Crystal record: Be4ZnCd3S2Te6 (Fmm2)

This crystal was built from Be2Hg2STe3 (Pmm2; itself made from HgTe by substitution) by replacing Hg by Cd, then replacing 25% of the Cd by Zn in an ordered pattern.

HSE06: hybrid DFT (VASP), gave the structure
r2SCAN: meta-GGA DFT (VASP), relaxed for itself
MACE-MPA-0: machine-learned potential, relaxed for itself

Computing times, on virtual CPUs of a shared Intel Xeon server
Method | k-points | One run
HSE06 (VASP) | 3×3×3 | not given
r2SCAN (VASP) | 4×4×4 | not given
GLLB-SC (GPAW) | 4×4×4 | 11 min on 2 CPUs
PBE0 (VASP) | 2×2×2 | not given
MACE-MPA-0 | n/a | under 1 s on 1 CPU
One run is the wall time to compute the 16-atom cell from scratch, at fixed geometry with those k-points, plus any analysis of its bands, orbitals and charges, which differs between methods. Semilocal runs correct the energies, forces and stresses of HSE06 (VASP) for a coarse k-mesh, and a single run's time leaves them out.

Spin-orbit coupling is left out of the properties listed below, though the crystal holds Te. The formation energy's elemental references include the S8 molecule. The HSE06 k-mesh is coarse, which can put its gap about 0.05 eV off.

The crystal is orthorhombic (Fmm2). Its primitive cell in POSCAR format:
Be4ZnCd3S2Te6
1.0
-4.1255 4.0834 0
4.1255 4.0834 0
0 -4.0834 -11.9695
Be S Te Zn Cd
4 2 6 1 3
Direct
0.7369 0.7369 0.4737
0.2353 0.2353 0.4705
0.6217 0.1217 0.2433
0.1217 0.6217 0.2433
0.3184 0.8409 0.1594
0.8409 0.3184 0.1594
0.5401 0.0437 0.5838
0.0437 0.5401 0.5838
0.9257 0.9257 0.3568
0.431 0.431 0.3568
0.1857 0.1857 0.8977
0.712 0.712 0.8977
0.0234 0.0234 0.0468
0.5207 0.5207 0.0415
0.8714 0.3714 0.7428
0.3714 0.8714 0.7428

Method | Band gap (eV) | Formation energy (eV/atom) | Volume per atom (Å³) | Bulk modulus (GPa)
HSE06 | 2.06 | −0.538 | 25.20 | n/a
r2SCAN | 1.71 | −0.536 | 25.34 | n/a
MACE-MPA-0 | n/a | −0.447 | 25.95 | 52

In HSE06 the gap is direct in this ordered cell; the valence edge is mainly Te p. PBE0 typically makes a semiconductor's gap 0.5 eV too wide. The hybrid PBE0 in the program VASP disagrees on the band gap, giving 2.68 eV.

At 0 K, MACE-MPA-0 finds no imaginary vibration in a supercell of 64 atoms.